Relaxed structures: RuB2

One point defect at a time was put into RuB2: B vacancy; B interstitial; H interstitial. The perfect cell has 24 atoms. Its lattice was held, and the atoms relaxed.

A neutral H interstitial in RuB2 (Pmmn), 24-atom cell, relaxed in r2SCAN:
{"group": "Fmm2", "cell": {"a": 9.282, "b": 11.483, "c": 8.073}, "sites": [["B", "8d", 0.1527, 0, 0.3053], ["B", "8d", 0.1541, 0, 0.8078], ["B", "16e", 0.0973, 0.1251, 0.9435], ["B", "16e", 0.0992, 0.127, 0.4403], ["B", "16e", 0.1533, 0.2498, 0.8042], ["H", "4a", 0, 0, 0.5816], ["Ru", "8b", 0.25, 0.25, 0.0459], ["Ru", "8c", 0, 0.1247, 0.7001], ["Ru", "8c", 0, 0.1256, 0.2012], ["Ru", "8d", 0.2488, 0, 0.0466]]}

A neutral H interstitial in RuB2 (Pmmn), 24-atom cell, relaxed in PBEsol:
{"group": "Fmm2", "cell": {"a": 9.248, "b": 11.41, "c": 8.044}, "sites": [["B", "8d", 0.1525, 0, 0.3053], ["B", "8d", 0.1537, 0, 0.8077], ["B", "16e", 0.0975, 0.1252, 0.9436], ["B", "16e", 0.0993, 0.1269, 0.4407], ["B", "16e", 0.1531, 0.2497, 0.8046], ["H", "4a", 0, 0, 0.5754], ["Ru", "8b", 0.25, 0.25, 0.0474], ["Ru", "8c", 0, 0.125, 0.6996], ["Ru", "8c", 0, 0.1256, 0.2004], ["Ru", "8d", 0.2489, 0, 0.0478]]}
